Relaxed structures: Ta2W3Mo4

In Ta2W3Mo4, every Mo atom was replaced by Co or Ru. Each began in the structure of Ta2W3Mo4, and the atoms and the lattice relaxed within its symmetry.

Ta2W3Mo4 (P-3m1), relaxed in PBEsol (our DFT code):
{"group": "P-3m1", "cell": {"a": 4.467, "c": 8.269}, "sites": [["Mo", "2c", 0, 0, 0.3373], ["Mo", "2d", "1/3", "2/3", 0.8881], ["Ta", "2d", "1/3", "2/3", 0.2212], ["W", "1a", 0, 0, 0], ["W", "2d", "1/3", "2/3", 0.5601]]}

Ta2W3Mo4 (P-3m1), relaxed in BEEF-vdW (VASP):
{"group": "P-3m1", "cell": {"a": 4.519, "c": 8.362}, "sites": [["Mo", "2c", 0, 0, 0.3375], ["Mo", "2d", "1/3", "2/3", 0.8881], ["Ta", "2d", "1/3", "2/3", 0.2212], ["W", "1a", 0, 0, 0], ["W", "2d", "1/3", "2/3", 0.5603]]}

Ta2W3Mo4 (P-3m1), relaxed in HSE06 (our DFT code):
{"group": "P-3m1", "cell": {"a": 4.474, "c": 8.313}, "sites": [["Mo", "2c", 0, 0, 0.3385], ["Mo", "2d", "1/3", "2/3", 0.8878], ["Ta", "2d", "1/3", "2/3", 0.2207], ["W", "1a", 0, 0, 0], ["W", "2d", "1/3", "2/3", 0.5617]]}

Ta2W3Mo4 (P-3m1), relaxed in HISS (our DFT code):
{"group": "P-3m1", "cell": {"a": 4.46, "c": 8.32}, "sites": [["Mo", "2c", 0, 0, 0.339], ["Mo", "2d", "1/3", "2/3", 0.8879], ["Ta", "2d", "1/3", "2/3", 0.2205], ["W", "1a", 0, 0, 0], ["W", "2d", "1/3", "2/3", 0.5625]]}

Ta2W3Co4 (P-3m1), spin-polarized, relaxed in BEEF-vdW (VASP):
{"group": "P-3m1", "cell": {"a": 4.364, "c": 7.93}, "sites": [["Co", "2c", 0, 0, 0.3262], ["Co", "2d", "1/3", "2/3", 0.8843], ["Ta", "2d", "1/3", "2/3", 0.2126], ["W", "1a", 0, 0, 0], ["W", "2d", "1/3", "2/3", 0.555]]}

Ta2W3Co4 (P-3m1), spin-polarized, relaxed in HSE06 (our DFT code):
{"group": "P-3m1", "cell": {"a": 4.37, "c": 7.906}, "sites": [["Co", "2c", 0, 0, 0.3275], ["Co", "2d", "1/3", "2/3", 0.8861], ["Ta", "2d", "1/3", "2/3", 0.2147], ["W", "1a", 0, 0, 0], ["W", "2d", "1/3", "2/3", 0.5561]]}

Ta2W3Co4 (P-3m1), spin-polarized, relaxed in HISS (our DFT code):
{"group": "P-3m1", "cell": {"a": 4.367, "c": 7.898}, "sites": [["Co", "2c", 0, 0, 0.3277], ["Co", "2d", "1/3", "2/3", 0.8856], ["Ta", "2d", "1/3", "2/3", 0.2142], ["W", "1a", 0, 0, 0], ["W", "2d", "1/3", "2/3", 0.5563]]}

Ta2W3Ru4 (P-3m1), relaxed in PBEsol (our DFT code):
{"group": "P-3m1", "cell": {"a": 4.413, "c": 8.16}, "sites": [["Ru", "2c", 0, 0, 0.312], ["Ru", "2d", "1/3", "2/3", 0.8947], ["Ta", "2d", "1/3", "2/3", 0.2263], ["W", "1a", 0, 0, 0], ["W", "2d", "1/3", "2/3", 0.546]]}

Ta2W3Ru4 (P-3m1), relaxed in BEEF-vdW (VASP):
{"group": "P-3m1", "cell": {"a": 4.469, "c": 8.262}, "sites": [["Ru", "2c", 0, 0, 0.3114], ["Ru", "2d", "1/3", "2/3", 0.8951], ["Ta", "2d", "1/3", "2/3", 0.227], ["W", "1a", 0, 0, 0], ["W", "2d", "1/3", "2/3", 0.5455]]}

Ta2W3Ru4 (P-3m1), relaxed in HSE06 (our DFT code):
{"group": "P-3m1", "cell": {"a": 4.419, "c": 8.242}, "sites": [["Ru", "2c", 0, 0, 0.3054], ["Ru", "2d", "1/3", "2/3", 0.8986], ["Ta", "2d", "1/3", "2/3", 0.2286], ["W", "1a", 0, 0, 0], ["W", "2d", "1/3", "2/3", 0.5399]]}

Ta2W3Ru4 (P-3m1), relaxed in HISS (our DFT code):
{"group": "P-3m1", "cell": {"a": 4.404, "c": 8.257}, "sites": [["Ru", "2c", 0, 0, 0.3041], ["Ru", "2d", "1/3", "2/3", 0.8995], ["Ta", "2d", "1/3", "2/3", 0.2292], ["W", "1a", 0, 0, 0], ["W", "2d", "1/3", "2/3", 0.538]]}

Ta2W3Co4 (P-3m1), held on the lattice of Ta2W3Mo4, spin-polarized, relaxed in PBEsol (our DFT code):
{"group": "P-3m1", "cell": {"a": 4.467, "c": 8.269}, "sites": [["Co", "2c", 0, 0, 0.3123], ["Co", "2d", "1/3", "2/3", 0.8881], ["Ta", "2d", "1/3", "2/3", 0.2164], ["W", "1a", 0, 0, 0], ["W", "2d", "1/3", "2/3", 0.5498]]}

Ta2W3Co4 (P-3m1), held on the lattice of Ta2W3Mo4, spin-polarized, relaxed in BEEF-vdW (VASP):
{"group": "P-3m1", "cell": {"a": 4.519, "c": 8.362}, "sites": [["Co", "2c", 0, 0, 0.3166], ["Co", "2d", "1/3", "2/3", 0.8877], ["Ta", "2d", "1/3", "2/3", 0.2164], ["W", "1a", 0, 0, 0], ["W", "2d", "1/3", "2/3", 0.5497]]}

Ta2W3Co4 (P-3m1), held on the lattice of Ta2W3Mo4, spin-polarized, relaxed in HSE06 (our DFT code):
{"group": "P-3m1", "cell": {"a": 4.474, "c": 8.313}, "sites": [["Co", "2c", 0, 0, 0.3226], ["Co", "2d", "1/3", "2/3", 0.8872], ["Ta", "2d", "1/3", "2/3", 0.2156], ["W", "1a", 0, 0, 0], ["W", "2d", "1/3", "2/3", 0.5516]]}

Ta2W3Co4 (P-3m1), held on the lattice of Ta2W3Mo4, spin-polarized, relaxed in HISS (our DFT code):
{"group": "P-3m1", "cell": {"a": 4.46, "c": 8.321}, "sites": [["Co", "2c", 0, 0, 0.3228], ["Co", "2d", "1/3", "2/3", 0.8866], ["Ta", "2d", "1/3", "2/3", 0.2147], ["W", "1a", 0, 0, 0], ["W", "2d", "1/3", "2/3", 0.5514]]}
